Monoclinic W4MoC5 from first principles

The starting structure is that of WC (P-6m2), with 1/5 of the W replaced by Mo in one ordered arrangement.

We optimised the atoms and lattice with plane-wave r2SCAN in VASP, keeping the symmetry. For comparison we relaxed it with the machine-learned potential MACE-MPA-0.

Computing times, on virtual CPUs of a shared AMD EPYC server
Method | k-points | One run
r2SCAN (VASP) | 11×11×3 | not given
r2SCAN (GPAW) | 11×11×3 | 6.2 min on 8 CPUs
MACE-MPA-0 | n/a | under 1 s on 1 CPU
One run is the wall time to compute the 10-atom cell from scratch, at fixed geometry with those k-points, plus any analysis of its bands, orbitals and charges, which differs between methods.

The formation energy's elemental references include diamond-cubic C. The density of states is a broadened average over interpolated bands, and can be 20% or more from the value at the Fermi level itself. The k-mesh alone can make changes of about 3% in the density of states, so its trend here is hardly resolved.

The crystal is monoclinic (Cm). Its primitive cell in extended XYZ format, in Å:
10
Lattice="-1.4582 1.1516 -3.6192 1.4582 1.1516 -3.6192 0 -9.8946 -0.008" pbc="T T T"
C 0 -5.516 -6.523
C 0 -5.375 -0.73
C 0 -2.938 -2.171
C 0 -0.499 -3.622
C 0 -7.95 -5.075
Mo 0 -5.018 -2.904
W 0 -9.894 -0.009
W 0 -7.449 -1.45
W 0 -2.579 -4.345
W 0 -0.137 -5.792

At 0 K, MACE-MPA-0 finds no imaginary vibration in a supercell of 40 atoms.

Method | Formation energy (eV/atom) | Volume per atom (Å³) | Bulk modulus (GPa) | Density of states at E_F (states/eV per atom)
r2SCAN | −0.215 | 10.45 | n/a | 0.15
MACE-MPA-0 | −0.114 | 10.25 | 465 | n/a

It has no band gap in r2SCAN.